Trigonal Zr2AuAl3 from first principles

The starting structure is a calculated one from the Alexandria database (agm005684902).

How was it computed?
The geometry is from r2SCAN (our DFT code, 500 eV cutoff) under symmetry constraints. Values from the hybrid HSE06 (our DFT code) follow a separate relaxation.

Computing times, on virtual CPUs of a shared Intel Xeon server
Method | k-points | One run
r2SCAN (our DFT code) | 9×9×9 | 43 s on 1 CPU
r2SCAN+SOC (our DFT code) | 9×9×9 | 1.8 min on 1 CPU
HSE06 (our DFT code) | 7×7×7 | 60 s on 4 CPUs
One run is the wall time to compute the 6-atom cell from scratch, at fixed geometry with those k-points, plus any analysis of its bands, orbitals and charges, which differs between methods.

The plasma energy is the unscreened one, from the bands' slopes on the Fermi surface, which was sampled on a fine grid of its own, and not on the k-mesh. It is not the plasmon's energy, which is shifted by transitions between bands. Among metals that have been measured, Drude fits to optical data mostly come within 10% of such values for simple and noble metals. They are up to about 40% lower for transition metals and their compounds, and lower still for strongly correlated ones. The mean over directions is a root mean square. Spin-orbit coupling can matter with Au: in tests on metals with 5d elements, it lowered the plasma energy by 5% typically and 17% at most. The resistivity is only the part that phonons cause in a perfect, ordered crystal, by the Boltzmann equation with harmonic phonons and no thermal expansion. In tests, half of 74 compounds measured 1.1 to 2 times r2SCAN's value, or 1.2 to 2.1 times PBEsol's, in part from their defects. A quarter measured more, carbides often several times as much, and a few about a third less than was computed. Spin-orbit coupling is left out, and can matter with Au: in tests with Ta, W, Re, Ir and Pt, leaving it out put the resistivity 4 to 36% low. The mean over directions is the inverse of the mean conductivity, and is near a polycrystal's value. HSE06 tends to make a metal's bands too wide and its moments too large, so a GGA is often nearer to measurement.

Where are the atoms?
The crystal is trigonal (R-3m). Its primitive cell in fractional coordinates:
a, b, c = 5.277, 5.277, 5.277 Å; α, β, γ = 60.89°, 60.89°, 60.89°
Al 0 0 0.5
Al 0.5 0 0
Al 0 0.5 0
Zr 0.3764 0.3764 0.3764
Zr 0.6236 0.6236 0.6236
Au 0 0 0

What does the calculation predict?
Method | Formation energy (eV/atom) | Volume per atom (Å³) | Resistivity from phonons at 300 K (mean over directions), in μΩ cm | Drude plasma energy (mean over directions), in eV
r2SCAN | −0.688 | 17.67 | 46.4 | 2.91
HSE06 | −0.675 | 17.64 | n/a | n/a

It has no band gap in r2SCAN, and the states at the Fermi level are mainly Zr d. It has none in HSE06 either. Local-orbital vdW-DF2 in the program SIESTA disagrees on the volume per atom, giving 19.05 Å³. The force field EAM disagrees on the volume per atom, giving 18.93 Å³.

What is known of its stability?
At 0 K, r2SCAN finds no imaginary vibration in a supercell of 48 atoms.